Relaxed structures: HfZr2N3

In HfZr2N3, every Hf atom was replaced by V or Cr. Each began in the structure of HfZr2N3, and the atoms and the lattice relaxed within its symmetry.

VZr2N3 (I4/mmm), held on the lattice of HfZr2N3, spin-polarized, relaxed in PBE (VASP):
{"group": "I4/mmm", "cell": {"a": 3.236, "c": 13.735}, "sites": [["N", "2b", 0, 0, 0.5], ["N", "4e", 0, 0, 0.1645], ["V", "2a", 0, 0, 0], ["Zr", "4e", 0, 0, 0.3433]]}
